Relaxed structures: HfTiC2

In HfTiC2, every C atom was replaced by B, Si or Ge. Each began in the structure of HfTiC2, and the atoms and the lattice relaxed within its symmetry.

HfTiC2 (R-3m), relaxed in PBE (VASP):
{"group": "R-3m", "cell": {"a": 3.188, "c": 15.539}, "sites": [["C", "6c", 0, 0, 0.2459], ["Hf", "3a", 0, 0, 0], ["Ti", "3b", 0, 0, 0.5]]}

HfTiC2 (R-3m), relaxed in SCAN (VASP):
{"group": "R-3m", "cell": {"a": 3.169, "c": 15.465}, "sites": [["C", "6c", 0, 0, 0.2463], ["Hf", "3a", 0, 0, 0], ["Ti", "3b", 0, 0, 0.5]]}

HfTiSi2 (R-3m), relaxed in PBE (VASP):
{"group": "R-3m", "cell": {"a": 3.779, "c": 17.247}, "sites": [["Hf", "3a", 0, 0, 0], ["Si", "6c", 0, 0, 0.2439], ["Ti", "3b", 0, 0, 0.5]]}

HfTiGe2 (R-3m), relaxed in PBEsol (GPAW):
{"group": "R-3m", "cell": {"a": 3.748, "c": 17.887}, "sites": [["Ge", "6c", 0, 0, 0.2447], ["Hf", "3a", 0, 0, 0], ["Ti", "3b", 0, 0, 0.5]]}

HfTiGe2 (R-3m), relaxed in SCAN (VASP):
{"group": "R-3m", "cell": {"a": 3.753, "c": 17.801}, "sites": [["Ge", "6c", 0, 0, 0.2453], ["Hf", "3a", 0, 0, 0], ["Ti", "3b", 0, 0, 0.5]]}

HfTiB2 (R-3m), held on the lattice of HfTiC2, relaxed in PBE (VASP):
{"group": "R-3m", "cell": {"a": 3.188, "c": 15.539}, "sites": [["B", "6c", 0, 0, 0.2421], ["Hf", "3a", 0, 0, 0], ["Ti", "3b", 0, 0, 0.5]]}
